Crystal record: Mn2NCl (Pm)

This crystal was modelled from Mn2PCl (P3m1; itself made from CdTe by substitution) by replacing P by N.

Method
Structure relaxed by PBEsol in our DFT code. Also run on that structure: r2SCAN+rVV10 (VASP).

Computing times, on virtual CPUs of a shared Intel Xeon (Granite Rapids) server
Method | k-points | One run
PBEsol (our DFT code) | 13×8×5 | 1.8 min on 8 CPUs
r2SCAN+rVV10 (VASP) | 13×8×5 | not given
HSE06 (our DFT code) | 7×4×3 | 8.5 min on 2 CPUs
One run is the wall time to compute the 8-atom cell from scratch, at fixed geometry with those k-points, plus any analysis of its bands, orbitals and charges, which differs between methods.

The cell's proportions changed by 37% as it relaxed. To within 0.02 Å, the relaxed crystal has the higher symmetry Cm. In a test of crystals so near a higher symmetry, about one in twenty had stopped over 1 meV per atom short of its minimum. The density of states is a broadened average over interpolated bands, and can be 20% or more from the value at the Fermi level itself. The formation energy's elemental references include antiferromagnetic fcc Mn. The spins were started antiparallel, and another order may lie lower.

Structure
The crystal is monoclinic (Pm). Its primitive cell in extended XYZ format, in Å:
8
Lattice="-3.1641 0 0 0 -5.5555 0.042 0 -0.1571 6.0784" pbc="T T T"
N 0 -2.033 2.418
N -1.582 -4.81 2.438
Cl -1.582 -1.046 5.043
Cl 0 -3.824 5.065
Mn 0 -1.666 0.604
Mn -1.582 -1.084 2.614
Mn -1.582 -4.447 0.624
Mn 0 -3.862 2.635

Properties
Formation energy (eV/atom): PBEsol gives −0.399
Volume per atom (Å³): PBEsol gives 13.35
Density of states within 0.4 eV of E_F (states/eV per atom): PBEsol gives 0.52, r2SCAN+rVV10 gives 0.24

It has no band gap in PBEsol, and the states at the Fermi level are mainly Mn d. PBE in the program VASP has no result, as its relaxation didn't settle in 14 steps. r2SCAN in our DFT code has no result, as its relaxation didn't settle in 14 steps.